Relaxed structures: Ti3IrRh2

In Ti3IrRh2, one Ti atom in 12 (next to 8 Rh and 4 Ti) was replaced by V or Nb. All runs used one cell of 24 atoms, in which the atoms and the lattice relaxed.

Ti3IrRh2 (P4/mmm), relaxed in r2SCAN+D3(BJ):
{"group": "P4/mmm", "cell": {"a": 2.923, "c": 10.204}, "sites": [["Ir", "1d", 0.5, 0.5, 0.5], ["Rh", "2h", 0.5, 0.5, 0.1688], ["Ti", "1a", 0, 0, 0], ["Ti", "2g", 0, 0, 0.3325]]}

V substituting for Ti (next to 8 Rh and 4 Ti) in Ti3IrRh2 (P4/mmm), 1 in 12, spin-polarized, relaxed in r2SCAN:
{"group": "I4/mmm", "cell": {"a": 5.864, "c": 20.56}, "sites": [["Ir", "8f", 0.25, 0.25, 0.25], ["Rh", "16m", 0.2498, 0.2498, 0.0865], ["Ti", "2b", 0, 0, 0.5], ["Ti", "4c", 0, 0.5, 0], ["Ti", "4e", 0, 0, 0.1662], ["Ti", "4e", 0, 0, 0.3333], ["Ti", "8g", 0, 0.5, 0.1663], ["V", "2a", 0, 0, 0]]}

V substituting for Ti (next to 8 Rh and 4 Ti) in Ti3IrRh2 (P4/mmm), 1 in 12, spin-polarized, relaxed in PBEsol:
{"group": "I4/mmm", "cell": {"a": 5.802, "c": 20.534}, "sites": [["Ir", "8f", 0.25, 0.25, 0.25], ["Rh", "16m", 0.2487, 0.2487, 0.0835], ["Ti", "2b", 0, 0, 0.5], ["Ti", "4c", 0, 0.5, 0], ["Ti", "4e", 0, 0, 0.1664], ["Ti", "4e", 0, 0, 0.334], ["Ti", "8g", 0, 0.5, 0.166], ["V", "2a", 0, 0, 0]]}

V substituting for Ti (next to 8 Rh and 4 Ti) in Ti3IrRh2 (P4/mmm), 1 in 12, spin-polarized, relaxed in r2SCAN+D3(BJ):
{"group": "I4/mmm", "cell": {"a": 5.831, "c": 20.458}, "sites": [["Ir", "8f", 0.25, 0.25, 0.25], ["Rh", "16m", 0.2498, 0.2498, 0.0855], ["Ti", "2b", 0, 0, 0.5], ["Ti", "4c", 0, 0.5, 0], ["Ti", "4e", 0, 0, 0.166], ["Ti", "4e", 0, 0, 0.3335], ["Ti", "8g", 0, 0.5, 0.1662], ["V", "2a", 0, 0, 0]]}

Nb substituting for Ti (next to 8 Rh and 4 Ti) in Ti3IrRh2 (P4/mmm), 1 in 12, relaxed in r2SCAN:
{"group": "I4/mmm", "cell": {"a": 5.878, "c": 20.65}, "sites": [["Ir", "8f", 0.25, 0.25, 0.25], ["Nb", "2a", 0, 0, 0], ["Rh", "16m", 0.2487, 0.2487, 0.4105], ["Ti", "2b", 0, 0, 0.5], ["Ti", "4c", 0, 0.5, 0], ["Ti", "4e", 0, 0, 0.1671], ["Ti", "4e", 0, 0, 0.3322], ["Ti", "8g", 0, 0.5, 0.1669]]}

Nb substituting for Ti (next to 8 Rh and 4 Ti) in Ti3IrRh2 (P4/mmm), 1 in 12, relaxed in PBEsol:
{"group": "I4/mmm", "cell": {"a": 5.829, "c": 20.598}, "sites": [["Ir", "8f", 0.25, 0.25, 0.25], ["Nb", "2a", 0, 0, 0], ["Rh", "16m", 0.2485, 0.2485, 0.4117], ["Ti", "2b", 0, 0, 0.5], ["Ti", "4c", 0, 0.5, 0], ["Ti", "4e", 0, 0, 0.1668], ["Ti", "4e", 0, 0, 0.3322], ["Ti", "8g", 0, 0.5, 0.1669]]}

Nb substituting for Ti (next to 8 Rh and 4 Ti) in Ti3IrRh2 (P4/mmm), 1 in 12, relaxed in r2SCAN+D3(BJ):
{"group": "I4/mmm", "cell": {"a": 5.846, "c": 20.551}, "sites": [["Ir", "8f", 0.25, 0.25, 0.25], ["Nb", "2a", 0, 0, 0], ["Rh", "16m", 0.2486, 0.2486, 0.4108], ["Ti", "2b", 0, 0, 0.5], ["Ti", "4c", 0, 0.5, 0], ["Ti", "4e", 0, 0, 0.1669], ["Ti", "4e", 0, 0, 0.3323], ["Ti", "8g", 0, 0.5, 0.1669]]}
